Relaxed structures: CaFe2As2

In CaFe2As2, one Fe atom in 10 was replaced by Co or Ni. All runs used one cell of 25 atoms, in which the atoms and the lattice relaxed.

Co substituting for Fe in CaFe2As2 (I4/mmm), 1 in 10, relaxed in PBEsol (VASP):
{"group": "I-4", "cell": {"a": 8.779, "c": 10.239}, "sites": [["As", "4e", 0, 0, 0.1362], ["As", "8g", 0.1005, 0.2986, 0.6352], ["As", "8g", 0.1006, 0.3, 0.3632], ["Ca", "2b", 0, 0, 0.5], ["Ca", "8g", 0.0999, 0.3002, 0.9999], ["Co", "2d", 0, 0.5, 0.75], ["Fe", "2c", 0, 0.5, 0.25], ["Fe", "8g", 0.0996, 0.7986, 0.7503], ["Fe", "8g", 0.0997, 0.8004, 0.2503]]}
